FeCoIn (P63/mmc)

FeCoIn was modelled from FeCoGa (P63/mmc) by replacing Ga by In.

Method
We optimised the atoms and lattice with plane-wave PBEsol in VASP, keeping the symmetry. For comparison we relaxed it with the machine-learned potential MACE-MPA-0 and r2SCAN (GPAW).

Computing times, on virtual CPUs of a shared Intel Xeon server
Method | k-points | One run
PBEsol (VASP) | 10×10×7 | not given
r2SCAN (GPAW) | 10×10×7 | 4.3 min on 8 CPUs
MACE-MPA-0 | n/a | under 1 s on 1 CPU
PBEsol+DMFT (w2dynamics) | 16×16×12 | not given
One run is the wall time to compute the 6-atom cell from scratch, at fixed geometry with those k-points, plus any analysis of its bands, orbitals and charges, which differs between methods. DMFT's k-points and times are for primitive cells, which can have fewer atoms, and one run covers its bands and all the iterations of its loop.

A machine-learned potential finds that this structure, once disturbed, distorts and gains at least 67 meV per atom. The density of states is a broadened average over interpolated bands, and can be 20% or more from the value at the Fermi level itself. Bulk FeCoIn was computed with parallel spins. At its relaxed geometry under PBEsol, one antiparallel start ends about 60 meV per magnetic atom higher, and no other order was tried.

Structure
The crystal is hexagonal (P63/mmc). Its primitive cell in fractional coordinates:
a, b, c = 4.313, 4.313, 5.133 Å; α, β, γ = 90°, 90°, 120°
Fe 0 0 0
Fe 0 0 0.5
Co 0.3333 0.6667 0.25
Co 0.6667 0.3333 0.75
In 0.3333 0.6667 0.75
In 0.6667 0.3333 0.25

Properties
Formation energy (eV/atom): PBEsol gives 0.216, MACE-MPA-0 gives 0.238, r2SCAN gives 0.220
Spin moment per atom (μB): PBEsol gives 1.17, r2SCAN gives 1.39
Volume per atom (Å³): PBEsol gives 13.78, MACE-MPA-0 gives 14.52, r2SCAN gives 14.37
Density of states at E_F (states/eV per atom): PBEsol gives 0.86, r2SCAN gives 0.78

It has no band gap in PBEsol, and the states at the Fermi level are mainly Co d and Fe d. The hybrid HSE06 in the program VASP has no result, as it failed a test of convergence. Dynamical mean-field theory (PBEsol+DMFT in w2dynamics; U = 7.3 eV and J = 0.88 eV on Co d; U = 6.6 eV and J = 0.82 eV on Fe d) describes the paramagnet at 600 K. Such results depend on U and J. The paramagnet is a metal whose carriers scatter strongly off the large moments of Fe, so no mass enhancement is given. It has unscreened d moments of up to 2.4 μB.

Stability
At 0 K, MACE-MPA-0 finds it unstable, with imaginary vibration at the zone centre (down to 105i cm⁻¹). In PBEsol it is unstable against its elements.